Relaxed structures: PbS

Hydrostatic pressure was applied to PbS. The atoms and the lattice relaxed at each pressure.

PbS (Fm-3m), relaxed in SCAN (GPAW):
{"group": "Fm-3m", "cell": {"a": 5.952}, "sites": [["Pb", "4a", 0, 0, 0], ["S", "4b", 0, 0, 0.5]]}

PbS (Fm-3m), at 2 GPa, relaxed in PBE (Quantum ESPRESSO):
{"group": "Fm-3m", "cell": {"a": 5.934}, "sites": [["Pb", "4a", 0, 0, 0], ["S", "4b", 0, 0, 0.5]]}

PbS (Fm-3m), at 2 GPa, relaxed in SCAN (GPAW):
{"group": "Fm-3m", "cell": {"a": 5.889}, "sites": [["Pb", "4a", 0, 0, 0], ["S", "4b", 0, 0, 0.5]]}

PbS (Fm-3m), at 4 GPa, relaxed in PBE (Quantum ESPRESSO):
{"group": "Fm-3m", "cell": {"a": 5.873}, "sites": [["Pb", "4a", 0, 0, 0], ["S", "4b", 0, 0, 0.5]]}

PbS (Fm-3m), at 4 GPa, relaxed in SCAN (GPAW):
{"group": "Fm-3m", "cell": {"a": 5.833}, "sites": [["Pb", "4a", 0, 0, 0], ["S", "4b", 0, 0, 0.5]]}

PbS (Fm-3m), at 8 GPa, relaxed in PBEsol (VASP):
{"group": "Fm-3m", "cell": {"a": 5.696}, "sites": [["Pb", "4a", 0, 0, 0], ["S", "4b", 0, 0, 0.5]]}

PbS (Fm-3m), at 8 GPa, relaxed in PBE (Quantum ESPRESSO):
{"group": "Fm-3m", "cell": {"a": 5.772}, "sites": [["Pb", "4a", 0, 0, 0], ["S", "4b", 0, 0, 0.5]]}

PbS (Fm-3m), at 8 GPa, relaxed in SCAN (GPAW):
{"group": "Fm-3m", "cell": {"a": 5.739}, "sites": [["Pb", "4a", 0, 0, 0], ["S", "4b", 0, 0, 0.5]]}
